Relaxed structures: Cd3ZnS2Se2

One point defect at a time was put into Cd3ZnS2Se2: S vacancy (next to 1 Cd and 3 Zn); Se vacancy (next to 4 Cd). The perfect cell has 32 atoms. Its lattice was held, and the atoms relaxed.

A neutral S vacancy (next to 1 Cd and 3 Zn) in Cd3ZnS2Se2 (P3m1), 32-atom cell, relaxed in r2SCAN (VASP):
31
Lattice="8.2947 0 0 -4.1473 7.1834 0 0 0 13.7565" pbc="T T T"
Cd 0.072 2.382 0.057
Cd -2.047 6.052 0.057
Se 4.242 2.448 2.571
Se 2.075 5.985 2.57
Se 0.334 2.301 2.716
Se -1.986 6.319 2.716
Cd 6.372 1.252 3.483
Cd -0.08 4.741 3.494
Cd 4.272 4.89 3.483
Cd 2.441 1.408 4.391
S 6.18 1.139 6.077
S -0.089 4.736 6.12
S 4.078 4.78 6.077
Zn 3.819 2.203 6.496
Zn -0.56 2.609 6.9
Zn -2.166 5.392 6.9
Zn 2.22 6.069 6.857
Se 4.115 2.374 9.037
Se -0.04 2.355 9.233
Se -2.127 5.969 9.233
Se 2.012 5.949 9.276
Cd 2.123 1.224 10.254
Cd 6.134 1.192 10.287
Cd -0.076 4.743 10.347
Cd 4.101 4.713 10.287
S 2.119 1.222 12.777
S 6.277 1.227 12.821
S 4.203 4.82 12.821
S -0.01 4.781 12.88
Cd 4.188 2.416 13.71
Cd 2.097 5.998 13.684

A neutral S vacancy (next to 1 Cd and 3 Zn) in Cd3ZnS2Se2 (P3m1), 32-atom cell, relaxed in PBEsol (VASP):
31
Lattice="8.2305 0 0 -4.1152 7.1278 0 0 0 13.6461" pbc="T T T"
Cd 0.073 2.36 0.057
Cd -2.033 6.008 0.057
Se 2.057 5.938 2.55
Se 4.17 2.406 2.555
Se 0.336 2.265 2.701
Se -1.984 6.284 2.701
Cd 6.307 1.249 3.449
Cd -0.089 4.699 3.438
Cd 4.237 4.835 3.449
Cd 2.407 1.388 4.393
S 6.119 1.134 6.023
S 4.043 4.729 6.023
S -0.063 4.714 6.051
Zn 3.856 2.225 6.428
Zn -0.532 2.583 6.838
Zn -2.143 5.373 6.838
Zn 2.121 5.975 6.78
Se 4.103 2.367 8.963
Se -0.03 2.338 9.167
Se -2.104 5.93 9.167
Se 1.997 5.903 9.204
Cd 2.126 1.226 10.175
Cd 6.095 1.184 10.21
Cd 4.074 4.684 10.21
Cd -0.072 4.708 10.276
S 2.105 1.213 12.678
S 6.23 1.216 12.724
S 4.17 4.784 12.724
S -0.015 4.742 12.789
Cd 4.159 2.399 13.595
Cd 2.078 5.95 13.572

A neutral Se vacancy (next to 4 Cd) in Cd3ZnS2Se2 (P3m1), 32-atom cell, relaxed in r2SCAN (VASP):
{"group": "P3m1", "cell": {"a": 8.295, "c": 13.756}, "sites": [["Cd", "1a", 0, 0, 0.9538], ["Cd", "1c", "2/3", "1/3", 0.2577], ["Cd", "1c", "2/3", "1/3", 0.7508], ["Cd", "3d", 0.1288, 0.2576, 0.2603], ["Cd", "3d", 0.1715, 0.3431, 0.7487], ["Cd", "3d", 0.5033, 0.0066, 0.0097], ["S", "1c", "2/3", "1/3", 0.4463], ["S", "1c", "2/3", "1/3", 0.9366], ["S", "3d", 0.1637, 0.3274, 0.4482], ["S", "3d", 0.1718, 0.3436, 0.9365], ["Se", "1a", 0, 0, 0.6829], ["Se", "3d", 0.0157, 0.5078, 0.1999], ["Se", "3d", 0.5013, 0.0027, 0.6704], ["Zn", "1a", 0, 0, 0.5021], ["Zn", "3d", 0.5003, 0.0006, 0.4889]]}

A neutral Se vacancy (next to 4 Cd) in Cd3ZnS2Se2 (P3m1), 32-atom cell, relaxed in PBEsol (VASP):
{"group": "P3m1", "cell": {"a": 8.23, "c": 13.646}, "sites": [["Cd", "1a", 0, 0, 0.9529], ["Cd", "1c", "2/3", "1/3", 0.2567], ["Cd", "1c", "2/3", "1/3", 0.751], ["Cd", "3d", 0.1283, 0.2567, 0.2605], ["Cd", "3d", 0.1715, 0.3431, 0.7494], ["Cd", "3d", 0.5034, 0.0069, 0.0096], ["S", "1c", "2/3", "1/3", 0.4457], ["S", "1c", "2/3", "1/3", 0.9366], ["S", "3d", 0.1637, 0.3274, 0.4481], ["S", "3d", 0.1721, 0.3442, 0.9367], ["Se", "1a", 0, 0, 0.6832], ["Se", "3d", 0.017, 0.5085, 0.2001], ["Se", "3d", 0.5013, 0.0026, 0.6704], ["Zn", "1a", 0, 0, 0.5019], ["Zn", "3d", 0.5004, 0.0009, 0.4885]]}
